Relaxed structures: Ge3Si5

In Ge3Si5, every Ge atom was replaced by C or Sn. Each began in the structure of Ge3Si5, and the atoms and the lattice relaxed within its symmetry.

Ge3Si5 (Pmm2), relaxed in r2SCAN (VASP):
{"group": "Pmm2", "cell": {"a": 3.901, "b": 3.904, "c": 11.037}, "sites": [["Ge", "1b", 0, 0.5, 0.1279], ["Ge", "1d", 0.5, 0.5, 0.501], ["Ge", "1d", 0.5, 0.5, 0.9961], ["Si", "1a", 0, 0, 0.2538], ["Si", "1a", 0, 0, 0.7488], ["Si", "1b", 0, 0.5, 0.6275], ["Si", "1c", 0.5, 0, 0.3746], ["Si", "1c", 0.5, 0, 0.8703]]}

C3Si5 (Pmm2), unstable to distortion according to a learned potential, relaxed in r2SCAN (VASP):
{"group": "Pmm2", "cell": {"a": 3.199, "b": 3.344, "c": 9.695}, "sites": [["C", "1c", 0.5, 0, 0.8844], ["C", "1d", 0.5, 0.5, 0.5095], ["C", "1d", 0.5, 0.5, 0.9782], ["Si", "1a", 0, 0, 0.24], ["Si", "1a", 0, 0, 0.7794], ["Si", "1b", 0, 0.5, 0.0836], ["Si", "1b", 0, 0.5, 0.6187], ["Si", "1c", 0.5, 0, 0.406]]}

Sn3Si5 (Pmm2), held on the lattice of Ge3Si5, relaxed in r2SCAN (VASP):
{"group": "Pmm2", "cell": {"a": 3.903, "b": 3.905, "c": 11.028}, "sites": [["Si", "1a", 0, 0, 0.2688], ["Si", "1a", 0, 0, 0.7442], ["Si", "1b", 0, 0.5, 0.6388], ["Si", "1c", 0.5, 0, 0.3734], ["Si", "1c", 0.5, 0, 0.8501], ["Sn", "1b", 0, 0.5, 0.1378], ["Sn", "1d", 0.5, 0.5, 0.5061], ["Sn", "1d", 0.5, 0.5, 0.9808]]}

Sn3Si5 (Pmm2), held on the lattice of Ge3Si5, relaxed in PBEsol (GPAW):
{"group": "Pmm2", "cell": {"a": 3.908, "b": 3.912, "c": 11.038}, "sites": [["Si", "1a", 0, 0, 0.2687], ["Si", "1a", 0, 0, 0.7443], ["Si", "1b", 0, 0.5, 0.639], ["Si", "1c", 0.5, 0, 0.3735], ["Si", "1c", 0.5, 0, 0.8499], ["Sn", "1b", 0, 0.5, 0.1376], ["Sn", "1d", 0.5, 0.5, 0.5062], ["Sn", "1d", 0.5, 0.5, 0.9807]]}
